Crystal record: VZr2Pt2S10 (P-3m1)

This crystal was derived from VSn2Pt2Se10 (P-3m1; itself made from PtSe2 by substitution) by replacing Se by S, then replacing Sn by Zr.

How was it computed?
VASP relaxed the cell in r2SCAN+D3(BJ), with PBE PAW potentials (S, V_sv, Zr_sv, Pt), a 500 eV cutoff, Gaussian smearing of 0.1 eV. A copy was also relaxed with rev-vdW-DF2 (VASP).

Computing times, on virtual CPUs of a shared Intel Xeon server
Method | k-points | One run
r2SCAN+D3(BJ) (VASP) | 10×10×1 | not given
r2SCAN+D3(BJ) (GPAW) | 10×10×1 | 21 min on 8 CPUs
rev-vdW-DF2 (VASP) | 10×10×1 | not given
SCAN+rVV10 (VASP) | 10×10×1 | not given
HSE06+D3(BJ) (VASP) | 6×6×1 | not given
PBEsol+DMFT (w2dynamics) | 12×12×1 | not given
One run is the wall time to compute the 15-atom cell from scratch, at fixed geometry with those k-points, plus any analysis of its bands, orbitals and charges, which differs between methods. DMFT's k-points and times are for primitive cells, which can have fewer atoms, and one run covers its bands and all the iterations of its loop.

r2SCAN+D3(BJ) tends to overstate a metal's moments. The formation energy's elemental references include the S8 molecule. The density of states is a broadened average over interpolated bands, and can be 20% or more from the value at the Fermi level itself. The spins were started parallel, and another order may lie lower.

Where are the atoms?
data_VZr2Pt2S10
_symmetry_space_group_name_H-M 'P-3m1'
_symmetry_Int_Tables_number 164
_cell_length_a 3.553
_cell_length_b 3.553
_cell_length_c 27.382
_cell_angle_alpha 90
_cell_angle_beta 90
_cell_angle_gamma 120
loop_
_atom_site_label
_atom_site_fract_x
_atom_site_fract_y
_atom_site_fract_z
V1 0 0 0.5
S1 0.3333 0.6667 0.1364
S2 0.6667 0.3333 0.2394
S3 0.6667 0.3333 0.0472
S4 0.6667 0.3333 0.4527
S5 0.3333 0.6667 0.3486
Zr1 0 0 0.2942
Pt1 0 0 0.0916

What does the calculation predict?
Property | r2SCAN+D3(BJ) | rev-vdW-DF2
Formation energy (eV/atom) | −1.127 | −1.041
Spin moment per atom (μB) | 0.07 | 0.07
Volume per atom (Å³) | 19.96 | 19.77
Density of states within 0.4 eV of E_F (states/eV per atom) | 0.22 | 0.26

It has no band gap in r2SCAN+D3(BJ), and the states at the Fermi level are mainly V d and S p. Dynamical mean-field theory (PBEsol+DMFT in w2dynamics; U = 4.9 eV and J = 0.64 eV on V d; a static U of 3 eV on S p) describes the paramagnet at 600 K. Such results depend on U and J, and some true Mott insulators stay metals. The paramagnet is a metal whose quasiparticles are damped, so its mass enhancement is rough. It has a mass enhancement of 2.1 and unscreened d moments of up to 1.2 μB.